Trigonal In4Ga3PAs6 from first principles

The starting structure is that of InAs (F-43m), with 1/7 of the As replaced by P and 3/7 of the In replaced by Ga in one ordered arrangement.

Method
PBE: plane-wave DFT (VASP), gave the structure
SevenNet-0: machine-learned potential, relaxed for itself

Computing times, on virtual CPUs of a shared server
Method | k-points | One run
PBE (VASP) | 7×7×7 | 3.1 min on 6 CPUs
SevenNet-0 | n/a | under 1 s on 1 CPU
One run is the wall time to compute the 14-atom cell from scratch, at fixed geometry with those k-points, plus any analysis of its bands, orbitals and charges, which differs between methods.

The formation energy's elemental references include orthorhombic P.

Structure
data_In4Ga3PAs6
_symmetry_space_group_name_H-M 'R3m'
_symmetry_Int_Tables_number 160
_cell_length_a 4.222
_cell_length_b 4.222
_cell_length_c 72.54
_cell_angle_alpha 90
_cell_angle_beta 90
_cell_angle_gamma 120
loop_
_atom_site_label
_atom_site_fract_x
_atom_site_fract_y
_atom_site_fract_z
P1 0 0 0.2843
Ga1 0 0 0.3939
Ga2 0 0 0.8226
Ga3 0 0 0.5343
As1 0 0 0.9995
As2 0 0 0.7166
As3 0 0 0.4282
As4 0 0 0.1453
As5 0 0 0.857
As6 0 0 0.5686
In1 0 0 0.6797
In2 0 0 0.1084
In3 0 0 0.2487
In4 0 0 0.9628

Ga has 4 As at 2.49 to 2.56 Å.

Stability
At 0 K, SevenNet-0 finds no imaginary vibration in a supercell of 56 atoms.

Properties
Formation energy (eV/atom): PBE gives −0.261, SevenNet-0 gives −0.262
Bulk modulus (GPa): SevenNet-0 gives 49

The tight-binding model GFN1-xTB has no result, as it failed a test of convergence.